Computed properties of Ga3AlB2P6 (Cm)

Ga3AlB2P6 was built from GaBP2 (R3m; itself made from GaP by substitution) by replacing 33.3% of the B by Al in an ordered pattern.

How was it computed?
Structure relaxed by PBE in our DFT code. Also run on that structure: the hybrid PBE0@PBE (GPAW). Relaxed separately: the machine-learned potential PET-OMAD-S.

The PBE0@PBE k-mesh misses a band edge, which was reached by a step of 0.22 eV along the PBE bands. The formation energy's elemental references include orthorhombic P.

Where are the atoms?
{"space_group": "Cm (No. 8)", "abc_angstrom": [6.342, 10.997, 6.374], "angles": [90, 109.25, 90], "sites": [["Al", "2a", 0.9996, 0, 0.0007], ["B", "4b", 0.4967, 0.1656, 0.9974], ["P", "4b", 0.3877, 0.1647, 0.6648], ["P", "2a", 0.8788, 0, 0.6176], ["P", "2a", 0.4032, 0, 0.1048], ["P", "4b", 0.3483, 0.3119, 0.1035], ["Ga", "2a", 0.4991, 0, 0.4988], ["Ga", "4b", 0.0018, 0.1743, 0.4984]]}

What does the calculation predict?
Property | PBE | PBE0@PBE | PET-OMAD-S
Band gap (eV) | 0.89 | 2.22 | n/a
Formation energy (eV/atom) | −0.285 | n/a | −0.282
Volume per atom (Å³) | 17.49 | n/a | 16.93
Mean static permittivity | 11.8 | n/a | n/a
Bulk modulus (GPa) | 96 | n/a | 99

In PBE the gap is indirect; the valence edge is mainly P p.

What is known of its stability?
At 0 K, PBE finds no imaginary vibration at the zone centre.

Computing times, on virtual CPUs of a shared Intel Xeon (Granite Rapids) server
Method | k-points | One run
PBE (our DFT code) | 5×5×4 | 1.7 min on 1 CPU
r2SCAN (our DFT code) | 5×5×4 | 80 s on 1 CPU
PBE0@PBE (GPAW) | 3×3×2 | not given
PET-OMAD-S | n/a | under 1 s on 1 CPU
One run is the wall time to compute the 12-atom cell from scratch, at fixed geometry with those k-points, plus any analysis of its bands, orbitals and charges, which differs between methods.